Relaxed structures: ScTi2InC

In ScTi2InC, every Sc atom was replaced by Y or Zr. Each began in the structure of ScTi2InC, and the atoms and the lattice relaxed within its symmetry.

ScTi2InC (P4/mmm), relaxed in N12 (VASP):
{"group": "P4/mmm", "cell": {"a": 4.222, "c": 4.413}, "sites": [["C", "1b", 0, 0, 0.5], ["In", "1c", 0.5, 0.5, 0], ["Sc", "1a", 0, 0, 0], ["Ti", "2e", 0, 0.5, 0.5]]}

ScTi2InC (P4/mmm), relaxed in rev-vdW-DF2 (VASP):
{"group": "P4/mmm", "cell": {"a": 4.254, "c": 4.455}, "sites": [["C", "1b", 0, 0, 0.5], ["In", "1c", 0.5, 0.5, 0], ["Sc", "1a", 0, 0, 0], ["Ti", "2e", 0, 0.5, 0.5]]}

ScTi2InC (P4/mmm), relaxed in r2SCAN+SOC (our DFT code):
{"group": "P4/mmm", "cell": {"a": 4.262, "c": 4.469}, "sites": [["C", "1b", 0, 0, 0.5], ["In", "1c", 0.5, 0.5, 0], ["Sc", "1a", 0, 0, 0], ["Ti", "2e", 0, 0.5, 0.5]]}

ScTi2InC (P4/mmm), relaxed in HSE06 (our DFT code):
{"group": "P4/mmm", "cell": {"a": 4.245, "c": 4.454}, "sites": [["C", "1b", 0, 0, 0.5], ["In", "1c", 0.5, 0.5, 0], ["Sc", "1a", 0, 0, 0], ["Ti", "2e", 0, 0.5, 0.5]]}

ScTi2InC (P4/mmm), relaxed in HISS+SOC (our DFT code):
{"group": "P4/mmm", "cell": {"a": 4.228, "c": 4.444}, "sites": [["C", "1b", 0, 0, 0.5], ["In", "1c", 0.5, 0.5, 0], ["Sc", "1a", 0, 0, 0], ["Ti", "2e", 0, 0.5, 0.5]]}

ScTi2InC (P4/mmm), relaxed in WC (SIESTA):
{"group": "P4/mmm", "cell": {"a": 4.245, "c": 4.441}, "sites": [["C", "1b", 0, 0, 0.5], ["In", "1c", 0.5, 0.5, 0], ["Sc", "1a", 0, 0, 0], ["Ti", "2e", 0, 0.5, 0.5]]}

YTi2InC (P4/mmm), relaxed in PBEsol (our DFT code):
{"group": "P4/mmm", "cell": {"a": 4.29, "c": 4.726}, "sites": [["C", "1b", 0, 0, 0.5], ["In", "1c", 0.5, 0.5, 0], ["Ti", "2e", 0, 0.5, 0.5], ["Y", "1a", 0, 0, 0]]}

YTi2InC (P4/mmm), relaxed in N12 (VASP):
{"group": "P4/mmm", "cell": {"a": 4.286, "c": 4.708}, "sites": [["C", "1b", 0, 0, 0.5], ["In", "1c", 0.5, 0.5, 0], ["Ti", "2e", 0, 0.5, 0.5], ["Y", "1a", 0, 0, 0]]}

YTi2InC (P4/mmm), relaxed in rev-vdW-DF2 (VASP):
{"group": "P4/mmm", "cell": {"a": 4.315, "c": 4.756}, "sites": [["C", "1b", 0, 0, 0.5], ["In", "1c", 0.5, 0.5, 0], ["Ti", "2e", 0, 0.5, 0.5], ["Y", "1a", 0, 0, 0]]}

YTi2InC (P4/mmm), relaxed in r2SCAN+SOC (our DFT code):
{"group": "P4/mmm", "cell": {"a": 4.325, "c": 4.776}, "sites": [["C", "1b", 0, 0, 0.5], ["In", "1c", 0.5, 0.5, 0], ["Ti", "2e", 0, 0.5, 0.5], ["Y", "1a", 0, 0, 0]]}

YTi2InC (P4/mmm), relaxed in HSE06 (our DFT code):
{"group": "P4/mmm", "cell": {"a": 4.307, "c": 4.753}, "sites": [["C", "1b", 0, 0, 0.5], ["In", "1c", 0.5, 0.5, 0], ["Ti", "2e", 0, 0.5, 0.5], ["Y", "1a", 0, 0, 0]]}

YTi2InC (P4/mmm), relaxed in HISS+SOC (our DFT code):
{"group": "P4/mmm", "cell": {"a": 4.29, "c": 4.746}, "sites": [["C", "1b", 0, 0, 0.5], ["In", "1c", 0.5, 0.5, 0], ["Ti", "2e", 0, 0.5, 0.5], ["Y", "1a", 0, 0, 0]]}

YTi2InC (P4/mmm), relaxed in WC (SIESTA):
{"group": "P4/mmm", "cell": {"a": 4.304, "c": 4.746}, "sites": [["C", "1b", 0, 0, 0.5], ["In", "1c", 0.5, 0.5, 0], ["Ti", "2e", 0, 0.5, 0.5], ["Y", "1a", 0, 0, 0]]}

ZrTi2InC (P4/mmm), relaxed in PBEsol (our DFT code):
{"group": "P4/mmm", "cell": {"a": 4.227, "c": 4.504}, "sites": [["C", "1b", 0, 0, 0.5], ["In", "1c", 0.5, 0.5, 0], ["Ti", "2e", 0, 0.5, 0.5], ["Zr", "1a", 0, 0, 0]]}

ZrTi2InC (P4/mmm), relaxed in N12 (VASP):
{"group": "P4/mmm", "cell": {"a": 4.223, "c": 4.487}, "sites": [["C", "1b", 0, 0, 0.5], ["In", "1c", 0.5, 0.5, 0], ["Ti", "2e", 0, 0.5, 0.5], ["Zr", "1a", 0, 0, 0]]}

ZrTi2InC (P4/mmm), relaxed in rev-vdW-DF2 (VASP):
{"group": "P4/mmm", "cell": {"a": 4.251, "c": 4.534}, "sites": [["C", "1b", 0, 0, 0.5], ["In", "1c", 0.5, 0.5, 0], ["Ti", "2e", 0, 0.5, 0.5], ["Zr", "1a", 0, 0, 0]]}

ZrTi2InC (P4/mmm), relaxed in r2SCAN+SOC (our DFT code):
{"group": "P4/mmm", "cell": {"a": 4.259, "c": 4.548}, "sites": [["C", "1b", 0, 0, 0.5], ["In", "1c", 0.5, 0.5, 0], ["Ti", "2e", 0, 0.5, 0.5], ["Zr", "1a", 0, 0, 0]]}

ZrTi2InC (P4/mmm), relaxed in HSE06 (our DFT code):
{"group": "P4/mmm", "cell": {"a": 4.242, "c": 4.525}, "sites": [["C", "1b", 0, 0, 0.5], ["In", "1c", 0.5, 0.5, 0], ["Ti", "2e", 0, 0.5, 0.5], ["Zr", "1a", 0, 0, 0]]}

ZrTi2InC (P4/mmm), relaxed in HISS+SOC (our DFT code):
{"group": "P4/mmm", "cell": {"a": 4.226, "c": 4.516}, "sites": [["C", "1b", 0, 0, 0.5], ["In", "1c", 0.5, 0.5, 0], ["Ti", "2e", 0, 0.5, 0.5], ["Zr", "1a", 0, 0, 0]]}

ZrTi2InC (P4/mmm), relaxed in WC (SIESTA):
{"group": "P4/mmm", "cell": {"a": 4.241, "c": 4.526}, "sites": [["C", "1b", 0, 0, 0.5], ["In", "1c", 0.5, 0.5, 0], ["Ti", "2e", 0, 0.5, 0.5], ["Zr", "1a", 0, 0, 0]]}

YTi2InC (P4/mmm), held on the lattice of ScTi2InC, relaxed in r2SCAN (our DFT code):
{"group": "P4/mmm", "cell": {"a": 4.263, "c": 4.471}, "sites": [["C", "1b", 0, 0, 0.5], ["In", "1c", 0.5, 0.5, 0], ["Ti", "2e", 0, 0.5, 0.5], ["Y", "1a", 0, 0, 0]]}

YTi2InC (P4/mmm), held on the lattice of ScTi2InC, relaxed in PBEsol (our DFT code):
{"group": "P4/mmm", "cell": {"a": 4.23, "c": 4.428}, "sites": [["C", "1b", 0, 0, 0.5], ["In", "1c", 0.5, 0.5, 0], ["Ti", "2e", 0, 0.5, 0.5], ["Y", "1a", 0, 0, 0]]}

YTi2InC (P4/mmm), held on the lattice of ScTi2InC, relaxed in N12 (VASP):
{"group": "P4/mmm", "cell": {"a": 4.222, "c": 4.413}, "sites": [["C", "1b", 0, 0, 0.5], ["In", "1c", 0.5, 0.5, 0], ["Ti", "2e", 0, 0.5, 0.5], ["Y", "1a", 0, 0, 0]]}

YTi2InC (P4/mmm), held on the lattice of ScTi2InC, relaxed in rev-vdW-DF2 (VASP):
{"group": "P4/mmm", "cell": {"a": 4.254, "c": 4.455}, "sites": [["C", "1b", 0, 0, 0.5], ["In", "1c", 0.5, 0.5, 0], ["Ti", "2e", 0, 0.5, 0.5], ["Y", "1a", 0, 0, 0]]}

YTi2InC (P4/mmm), held on the lattice of ScTi2InC, relaxed in r2SCAN+SOC (our DFT code):
{"group": "P4/mmm", "cell": {"a": 4.262, "c": 4.469}, "sites": [["C", "1b", 0, 0, 0.5], ["In", "1c", 0.5, 0.5, 0], ["Ti", "2e", 0, 0.5, 0.5], ["Y", "1a", 0, 0, 0]]}

YTi2InC (P4/mmm), held on the lattice of ScTi2InC, relaxed in HSE06 (our DFT code):
{"group": "P4/mmm", "cell": {"a": 4.245, "c": 4.454}, "sites": [["C", "1b", 0, 0, 0.5], ["In", "1c", 0.5, 0.5, 0], ["Ti", "2e", 0, 0.5, 0.5], ["Y", "1a", 0, 0, 0]]}

YTi2InC (P4/mmm), held on the lattice of ScTi2InC, relaxed in HISS+SOC (our DFT code):
{"group": "P4/mmm", "cell": {"a": 4.228, "c": 4.444}, "sites": [["C", "1b", 0, 0, 0.5], ["In", "1c", 0.5, 0.5, 0], ["Ti", "2e", 0, 0.5, 0.5], ["Y", "1a", 0, 0, 0]]}

YTi2InC (P4/mmm), held on the lattice of ScTi2InC, relaxed in WC (SIESTA):
{"group": "P4/mmm", "cell": {"a": 4.245, "c": 4.441}, "sites": [["C", "1b", 0, 0, 0.5], ["In", "1c", 0.5, 0.5, 0], ["Ti", "2e", 0, 0.5, 0.5], ["Y", "1a", 0, 0, 0]]}
